Relaxed structures: Ca2ZrPt3Ge4

The amount of As in Ca2ZrPt3Ge4 was varied, by putting it in place of one Ge atom (site 2 of 3) in cells of 20 and 10 atoms. In each cell the atoms and the lattice relaxed.

Ca2ZrPt3Ge4 (P-4m2), relaxed in MS-B86bl (VASP):
{"group": "P-4m2", "cell": {"a": 4.213, "c": 11.115}, "sites": [["Ca", "2g", 0, 0.5, 0.7422], ["Ge", "1c", 0.5, 0.5, 0.5], ["Ge", "1d", 0, 0, 0.5], ["Ge", "2g", 0, 0.5, 0.1518], ["Pt", "1b", 0.5, 0.5, 0], ["Pt", "2g", 0, 0.5, 0.3773], ["Zr", "1a", 0, 0, 0]]}

Ca2ZrPt3Ge4 (P-4m2), relaxed in HSE06 (our DFT code):
{"group": "P-4m2", "cell": {"a": 4.196, "c": 11.16}, "sites": [["Ca", "2g", 0, 0.5, 0.743], ["Ge", "1c", 0.5, 0.5, 0.5], ["Ge", "1d", 0, 0, 0.5], ["Ge", "2g", 0, 0.5, 0.1522], ["Pt", "1b", 0.5, 0.5, 0], ["Pt", "2g", 0, 0.5, 0.3777], ["Zr", "1a", 0, 0, 0]]}

Ca2ZrPt3Ge4 (P-4m2), relaxed in LDA (SIESTA):
{"group": "P-4m2", "cell": {"a": 4.127, "c": 11.122}, "sites": [["Ca", "2g", 0, 0.5, 0.7439], ["Ge", "1c", 0.5, 0.5, 0.5], ["Ge", "1d", 0, 0, 0.5], ["Ge", "2g", 0, 0.5, 0.1522], ["Pt", "1b", 0.5, 0.5, 0], ["Pt", "2g", 0, 0.5, 0.3728], ["Zr", "1a", 0, 0, 0]]}

As substituting for Ge (site 2 of 3) in Ca2ZrPt3Ge4 (P-4m2), 12.5% As, relaxed in r2SCAN (our DFT code):
{"group": "I-42m", "cell": {"a": 5.996, "c": 22.046}, "sites": [["As", "2a", 0, 0, 0], ["Ca", "8i", 0.2486, 0.2486, 0.6205], ["Ge", "2b", 0, 0, 0.5], ["Ge", "4c", 0, 0.5, 0], ["Ge", "8i", 0.2471, 0.2471, 0.3258], ["Pt", "4d", 0, 0.5, 0.25], ["Pt", "8i", 0.2476, 0.2476, 0.4391], ["Zr", "4e", 0, 0, 0.2488]]}

As substituting for Ge (site 2 of 3) in Ca2ZrPt3Ge4 (P-4m2), 12.5% As, relaxed in PBEsol (our DFT code):
{"group": "I-42m", "cell": {"a": 5.94, "c": 22.056}, "sites": [["As", "2a", 0, 0, 0], ["Ca", "8i", 0.2487, 0.2487, 0.6214], ["Ge", "2b", 0, 0, 0.5], ["Ge", "4c", 0, 0.5, 0], ["Ge", "8i", 0.2473, 0.2473, 0.3256], ["Pt", "4d", 0, 0.5, 0.25], ["Pt", "8i", 0.2482, 0.2482, 0.4379], ["Zr", "4e", 0, 0, 0.2488]]}

As substituting for Ge (site 2 of 3) in Ca2ZrPt3Ge4 (P-4m2), 12.5% As, relaxed in MS-B86bl (VASP):
{"group": "I-42m", "cell": {"a": 5.992, "c": 22.076}, "sites": [["As", "2a", 0, 0, 0], ["Ca", "8i", 0.2492, 0.2492, 0.6208], ["Ge", "2b", 0, 0, 0.5], ["Ge", "4c", 0, 0.5, 0], ["Ge", "8i", 0.2444, 0.2444, 0.3257], ["Pt", "4d", 0, 0.5, 0.25], ["Pt", "8i", 0.2484, 0.2484, 0.4389], ["Zr", "4e", 0, 0, 0.2481]]}

As substituting for Ge (site 2 of 3) in Ca2ZrPt3Ge4 (P-4m2), 12.5% As, relaxed in HSE06 (our DFT code):
{"group": "I-42m", "cell": {"a": 5.984, "c": 22.094}, "sites": [["As", "2a", 0, 0, 0], ["Ca", "8i", 0.2484, 0.2484, 0.6212], ["Ge", "2b", 0, 0, 0.5], ["Ge", "4c", 0, 0.5, 0], ["Ge", "8i", 0.2459, 0.2459, 0.3256], ["Pt", "4d", 0, 0.5, 0.25], ["Pt", "8i", 0.2482, 0.2482, 0.4393], ["Zr", "4e", 0, 0, 0.2484]]}

As substituting for Ge (site 2 of 3) in Ca2ZrPt3Ge4 (P-4m2), 12.5% As, relaxed in LDA (SIESTA):
{"group": "I-42m", "cell": {"a": 5.875, "c": 22.083}, "sites": [["As", "2a", 0, 0, 0], ["Ca", "8i", 0.249, 0.249, 0.6215], ["Ge", "2b", 0, 0, 0.5], ["Ge", "4c", 0, 0.5, 0], ["Ge", "8i", 0.2474, 0.2474, 0.3256], ["Pt", "4d", 0, 0.5, 0.25], ["Pt", "8i", 0.2477, 0.2477, 0.4365], ["Zr", "4e", 0, 0, 0.2489]]}

As substituting for Ge (site 2 of 3) in Ca2ZrPt3Ge4 (P-4m2), 25% As, relaxed in r2SCAN (our DFT code):
10
Lattice="0 -4.2594 0 4.2594 0 0 0 0 10.9703" pbc="T T T"
Pt 2.13 -2.13 0
Zr 0 0 0
Ge 2.13 0 1.66
Ca 0 -2.13 2.861
Pt 2.13 0 4.153
Ge 2.13 -2.13 5.485
As 0 0 5.485
Pt 0 -2.13 6.817
Ca 2.13 0 8.11
Ge 0 -2.13 9.31

As substituting for Ge (site 2 of 3) in Ca2ZrPt3Ge4 (P-4m2), 25% As, relaxed in PBEsol (our DFT code):
10
Lattice="0 -4.2199 0 4.2199 0 0 0 0 10.9688" pbc="T T T"
Pt 2.11 -2.11 0
Zr 0 0 0
Ge 2.11 0 1.656
Ca 0 -2.11 2.84
Pt 2.11 0 4.128
Ge 2.11 -2.11 5.484
As 0 0 5.484
Pt 0 -2.11 6.84
Ca 2.11 0 8.129
Ge 0 -2.11 9.313

As substituting for Ge (site 2 of 3) in Ca2ZrPt3Ge4 (P-4m2), 25% As, relaxed in MS-B86bl (VASP):
10
Lattice="0 -4.2508 0 4.2508 0 0 0 0 11.0113" pbc="T T T"
Pt 2.125 -2.125 0
Zr 0 0 0
Ge 2.125 0 1.664
Ca 0 -2.125 2.866
Pt 2.125 0 4.163
Ge 2.125 -2.125 5.506
As 0 0 5.506
Pt 0 -2.125 6.848
Ca 2.125 0 8.145
Ge 0 -2.125 9.347

As substituting for Ge (site 2 of 3) in Ca2ZrPt3Ge4 (P-4m2), 25% As, relaxed in HSE06 (our DFT code):
10
Lattice="0 -4.2419 0 4.2419 0 0 0 0 11.0289" pbc="T T T"
Pt 2.121 -2.121 0
Zr 0 0 0
Ge 2.121 0 1.667
Ca 0 -2.121 2.859
Pt 2.121 0 4.174
Ge 2.121 -2.121 5.514
As 0 0 5.514
Pt 0 -2.121 6.855
Ca 2.121 0 8.17
Ge 0 -2.121 9.362

As substituting for Ge (site 2 of 3) in Ca2ZrPt3Ge4 (P-4m2), 25% As, relaxed in LDA (SIESTA):
10
Lattice="0 -4.172 0 4.172 0 0 0 0 10.9937" pbc="T T T"
Pt 2.086 -2.086 0
Zr 0 0 0
Ge 2.086 0 1.658
Ca 0 -2.086 2.839
Pt 2.086 0 4.103
Ge 2.086 -2.086 5.497
As 0 0 5.497
Pt 0 -2.086 6.891
Ca 2.086 0 8.155
Ge 0 -2.086 9.335
